Crystal record: LaYSn2 (P4/mmm)

LaYSn2 was derived from LaYAl2 (P4/mmm) by replacing Al by Sn.

Structure relaxed by r2SCAN in our DFT code. Relaxed separately: the hybrid HSE06 (our DFT code).

Computing times, on virtual CPUs of a shared Intel Xeon server
Method | k-points | One run
r2SCAN (our DFT code) | 11×11×5 | 69 s on 1 CPU
r2SCAN (VASP) | 11×11×5 | not given
r2SCAN+SOC (our DFT code) | 11×11×5 | 2.1 min on 1 CPU
rMS-RPBEl (VASP) | 11×11×5 | not given
HSE06 (our DFT code) | 9×9×4 | 59 s on 4 CPUs
HISS (our DFT code) | 9×9×4 | 66 s on 4 CPUs
One run is the wall time to compute the 4-atom cell from scratch, at fixed geometry with those k-points, plus any analysis of its bands, orbitals and charges, which differs between methods.

A machine-learned potential finds that this structure, once disturbed, distorts and gains at least 34 meV per atom. The plasma energy is the unscreened one, from the bands' slopes on the Fermi surface, which was sampled on a fine grid of its own, and not on the k-mesh. It is not the plasmon's energy, which is shifted by transitions between bands. Among metals that have been measured, Drude fits to optical data mostly come within 10% of such values for simple and noble metals. They are up to about 40% lower for transition metals and their compounds, and lower still for strongly correlated ones. The mean over directions is a root mean square. The product ρλ of resistivity and mean free path follows from the Fermi surface alone, which was sampled on a fine grid of its own, and not on the k-mesh. It assumes one mean free path λ for all electrons, and gives neither ρ nor λ by itself. The smaller it is, the less resistivity a thin film's or wire's surfaces add. As a guide to real films it is rough: among metals that have been measured, fits to resistivity against thickness match it for some, and are larger for most, at times tenfold. The mean over directions is a harmonic one, and can be far from the value in any one direction: here the values in the basal plane and along c differ by a factor of up to 1.7. HSE06 tends to make a metal's bands too wide and its moments too large, so a GGA is often nearer to measurement.

Property | r2SCAN | HSE06
Formation energy (eV/atom) | −0.756 | −0.751
Volume per atom (Å³) | 28.79 | 28.64
Drude plasma energy (mean over directions), in eV | 3.28 | n/a
Resistivity times mean free path, ρλ (mean over directions), in 10⁻¹⁶ Ω m² | 19.0 | n/a

It has no band gap in r2SCAN, and the states at the Fermi level are mainly La d, Y d and Sn p. It has none in HSE06 or HISS either.

At 0 K, PBEsol in our DFT code finds almost no stiffness against one strain.

data_LaYSn2
_symmetry_space_group_name_H-M 'P4/mmm'
_symmetry_Int_Tables_number 123
_cell_length_a 4.064
_cell_length_b 4.064
_cell_length_c 6.972
_cell_angle_alpha 90
_cell_angle_beta 90
_cell_angle_gamma 90
loop_
_atom_site_label
_atom_site_fract_x
_atom_site_fract_y
_atom_site_fract_z
Sn1 0.5 0.5 0.2818
Y1 0 0 0.5
La1 0 0 0